Relaxed structures: W2CO

Films of W2CO with (11-20) faces were cut to different thicknesses. Each has the bulk's composition, and bare surfaces. The in-plane lattice was held at the bulk's, and all atoms relaxed.

W2CO (P3m1), relaxed in PBEsol:
{"group": "P3m1", "cell": {"a": 2.937, "c": 6.42}, "sites": [["C", "1b", "1/3", "2/3", 0.0278], ["O", "1c", "2/3", "1/3", 0.529], ["W", "1b", "1/3", "2/3", 0.3331], ["W", "1c", "2/3", "1/3", 0.8601]]}

The (11-20) surface of W2CO (P3m1), 4.4 Å film, relaxed in PBEsol:
12
Lattice="6.4204 0 0 0 5.0868 0 0 0 15.9368" pbc="T T F"
C 6.265 0.814 6.28
O 2.951 4.31 6.46
W 1.005 4.369 6.717
W 4.397 0.737 6.792
W 0.839 1.504 7.968
O 2.827 1.846 7.968
C 6.206 3.275 7.968
W 4.231 3.436 7.968
W 4.397 0.737 9.144
W 1.005 4.369 9.22
O 2.951 4.31 9.477
C 6.265 0.814 9.657

The (11-20) surface of W2CO (P3m1), 5.9 Å film, relaxed in PBEsol:
16
Lattice="6.4204 0 0 0 5.0868 0 0 0 17.4052" pbc="T T F"
C 0.259 1.099 6.327
O 3.028 4.192 6.601
W 1.115 4.584 6.83
W 4.77 0.304 6.858
C 5.797 3.657 6.94
O 3.156 1.397 7.744
W 4.199 3.045 8.036
W 0.148 2.068 8.099
W 0.148 4.612 9.307
W 4.199 0.502 9.369
O 3.156 3.941 9.661
C 5.797 1.114 10.466
W 4.77 2.848 10.547
W 1.115 2.04 10.575
O 3.028 1.648 10.804
C 0.259 3.642 11.079

The (11-20) surface of W2CO (P3m1), 7.3 Å film, relaxed in PBEsol:
20
Lattice="6.4204 0 0 0 5.0868 0 0 0 18.8736" pbc="T T F"
C 0.358 0.899 6.208
O 3.344 4.213 6.635
W 5.056 0.178 6.916
W 1.452 4.743 7.187
C 6.088 3.692 7.451
O 2.566 1.461 7.917
W 0.581 2.022 8.009
W 4.251 2.807 8.13
W 3.786 0.614 9.437
C 5.519 1.695 9.437
O 2.918 3.805 9.437
W 6.196 4.723 9.437
W 4.251 2.807 10.743
W 0.581 2.022 10.865
O 2.566 1.461 10.956
C 6.088 3.692 11.423
W 1.452 4.743 11.686
W 5.056 0.178 11.958
O 3.344 4.213 12.238
C 0.358 0.899 12.666

The (11-20) surface of W2CO (P3m1), 8.8 Å film, relaxed in PBEsol:
24
Lattice="6.4204 0 0 0 5.0868 0 0 0 20.3421" pbc="T T F"
C 0.595 0.849 6.384
O 3.506 4.14 6.778
W 5.285 0.163 7.118
C 6.276 3.499 7.258
W 1.586 4.508 7.309
W 4.457 2.78 7.966
W 0.771 1.944 8.09
O 2.72 1.844 8.271
C 5.565 1.124 8.915
O 2.335 4.46 9.345
W 0.023 4.367 9.474
W 3.799 0.843 9.769
W 3.799 3.387 10.573
W 0.023 1.824 10.868
O 2.335 1.917 10.997
C 5.565 3.667 11.427
O 2.72 4.387 12.071
W 0.771 4.487 12.252
W 4.457 0.237 12.376
W 1.586 1.965 13.033
C 6.276 0.956 13.084
W 5.285 2.706 13.224
O 3.506 1.596 13.564
C 0.595 3.392 13.958
